Relaxed structures: HfNb3Al2C2

The amount of Ga in HfNb3Al2C2 was varied, by putting it in place of one Al atom (next to 6 Al, 3 Hf and 3 Nb) in cells of 32 and 16 atoms. In each cell the atoms and the lattice relaxed.

HfNb3Al2C2 (P3m1), relaxed in PBE (Quantum ESPRESSO):
{"group": "P3m1", "cell": {"a": 3.147, "c": 14.089}, "sites": [["Al", "1a", 0, 0, 0.7522], ["Al", "1c", "2/3", "1/3", 0.2433], ["C", "1b", "1/3", "2/3", 0.5056], ["C", "1b", "1/3", "2/3", 0.9979], ["Hf", "1a", 0, 0, 0.4124], ["Nb", "1a", 0, 0, 0.0849], ["Nb", "1c", "2/3", "1/3", 0.5932], ["Nb", "1c", "2/3", "1/3", 0.9105]]}

HfNb3Al2C2 (P3m1), relaxed in TPSS (VASP):
{"group": "P3m1", "cell": {"a": 3.143, "c": 14.079}, "sites": [["Al", "1a", 0, 0, 0.7518], ["Al", "1c", "2/3", "1/3", 0.2442], ["C", "1b", "1/3", "2/3", 0.5042], ["C", "1b", "1/3", "2/3", 0.9981], ["Hf", "1a", 0, 0, 0.412], ["Nb", "1a", 0, 0, 0.0868], ["Nb", "1c", "2/3", "1/3", 0.5939], ["Nb", "1c", "2/3", "1/3", 0.909]]}

Ga substituting for Al (next to 6 Al, 3 Hf and 3 Nb) in HfNb3Al2C2 (P3m1), 12.5% Ga, relaxed in PBE (Quantum ESPRESSO):
{"group": "P3m1", "cell": {"a": 6.307, "c": 14.03}, "sites": [["Al", "1c", "2/3", "1/3", 0.7522], ["Al", "3d", 0.1667, 0.3334, 0.7522], ["Al", "3d", 0.5004, 0.0009, 0.243], ["C", "1b", "1/3", "2/3", 0.5049], ["C", "1b", "1/3", "2/3", 0.9987], ["C", "3d", 0.333, 0.1665, 0.5048], ["C", "3d", 0.3331, 0.1665, 0.9983], ["Ga", "1a", 0, 0, 0.2443], ["Hf", "1c", "2/3", "1/3", 0.4125], ["Hf", "3d", 0.1669, 0.3337, 0.4117], ["Nb", "1a", 0, 0, 0.5927], ["Nb", "1a", 0, 0, 0.9113], ["Nb", "1c", "2/3", "1/3", 0.0847], ["Nb", "3d", 0.0002, 0.5001, 0.9115], ["Nb", "3d", 0.0002, 0.5001, 0.5929], ["Nb", "3d", 0.1664, 0.3328, 0.0851]]}

Ga substituting for Al (next to 6 Al, 3 Hf and 3 Nb) in HfNb3Al2C2 (P3m1), 12.5% Ga, relaxed in TPSS (VASP):
{"group": "P3m1", "cell": {"a": 6.302, "c": 14.011}, "sites": [["Al", "1c", "2/3", "1/3", 0.7519], ["Al", "3d", 0.1667, 0.3334, 0.7519], ["Al", "3d", 0.5005, 0.001, 0.2439], ["C", "1b", "1/3", "2/3", 0.5033], ["C", "1b", "1/3", "2/3", 0.999], ["C", "3d", 0.333, 0.1665, 0.5033], ["C", "3d", 0.3331, 0.1665, 0.9985], ["Ga", "1a", 0, 0, 0.2454], ["Hf", "1c", "2/3", "1/3", 0.4121], ["Hf", "3d", 0.1668, 0.3336, 0.4111], ["Nb", "1a", 0, 0, 0.5934], ["Nb", "1a", 0, 0, 0.9101], ["Nb", "1c", "2/3", "1/3", 0.0863], ["Nb", "3d", 0.0003, 0.5001, 0.9103], ["Nb", "3d", 0.0003, 0.5002, 0.5936], ["Nb", "3d", 0.1663, 0.3325, 0.0869]]}

Ga substituting for Al (next to 6 Al, 3 Hf and 3 Nb) in HfNb3Al2C2 (P3m1), 25% Ga, relaxed in PBE (Quantum ESPRESSO):
16
Lattice="3.1541 0 0 -1.5771 2.7315 0 0 0 27.9798" pbc="T T T"
C 0 1.821 0.02
Nb 0 0 1.235
Ga 1.577 0.911 3.416
Hf 0 0 5.721
C 0 1.821 7.017
Nb 1.577 0.911 8.253
Al 0 0 10.492
Nb 1.577 0.911 12.717
C 0 1.821 13.943
Nb 0 0 15.163
Al 1.577 0.911 17.389
Hf 0 0 19.77
C 0 1.821 21.078
Nb 1.577 0.911 22.311
Al 0 0 24.548
Nb 1.577 0.911 26.777
